Monoclinic Zn6Te5Se from first principles

Zn6Te5Se was modelled from MgSe (Fm-3m) by replacing 83.3% of the Se by Te in an ordered pattern, then replacing Mg by Zn.

Our DFT code relaxed the cell in r2SCAN, with our DFT code's soft PAW datasets, plane waves to 500 eV, Gaussian smearing of 0.1 eV. That geometry also served for BLYP (VASP). A copy was also relaxed with PBEsol (our DFT code) and the machine-learned potential SevenNet-0.

Computing times, on virtual CPUs of a shared AMD EPYC server
Method | k-points | One run
r2SCAN (our DFT code) | 6×5×6 | 2.7 min on 1 CPU
r2SCAN (VASP) | 6×5×6 | not given
PBEsol (our DFT code) | 6×5×6 | 2 min on 1 CPU
BLYP (VASP) | 6×5×6 | not given
r2SCAN+SOC (our DFT code) | 6×5×6 | 1.7 min on 12 CPUs
HSE06 (our DFT code) | 3×3×3 | 88 s on 2 CPUs
SevenNet-0 | n/a | under 1 s on 1 CPU
One run is the wall time to compute the 12-atom cell from scratch, at fixed geometry with those k-points, plus any analysis of its bands, orbitals and charges, which differs between methods.

A machine-learned potential finds that this structure, once disturbed, distorts and gains at least 138 meV per atom. The density of states is a broadened average over interpolated bands, and can be 20% or more from the value at the Fermi level itself.

The crystal is monoclinic (C2/m). Its primitive cell in POSCAR format:
Zn6Te5Se
1.0
1.1595 6.0211 3.268
6.9463 0 0.002
-1.1595 6.0211 -3.268
Zn Te Se
6 5 1
Direct
0.9768 0.0105 0.0043
0.1899 0.4895 0.1623
0.352 0.002 0.3147
0.5043 0.4895 0.4768
0.6623 0.0105 0.6899
0.8147 0.498 0.852
0.7484 0.75 0.2484
0.9151 0.25 0.4151
0.0833 0.75 0.5833
0.2515 0.25 0.7515
0.4182 0.75 0.9182
0.5833 0.25 0.0833

At 0 K, SevenNet-0 finds it unstable, with imaginary vibration at the zone centre (down to 58i cm⁻¹).

Property | Method and value
Formation energy (eV/atom) | r2SCAN gives −0.268, PBEsol gives −0.193, SevenNet-0 gives −0.242
Volume per atom (Å³) | r2SCAN gives 22.78, PBEsol gives 21.96, SevenNet-0 gives 23.24
Bulk modulus (GPa) | PBEsol gives 65, SevenNet-0 gives 54
Density of states within 0.4 eV of E_F (states/eV per atom) | r2SCAN gives 0.39, PBEsol gives 0.42, BLYP gives 0.45
Highest phonon at Γ (cm⁻¹) | PBEsol gives 154, SevenNet-0 gives 134

It has no band gap in r2SCAN, and the states at the Fermi level are mainly Te p.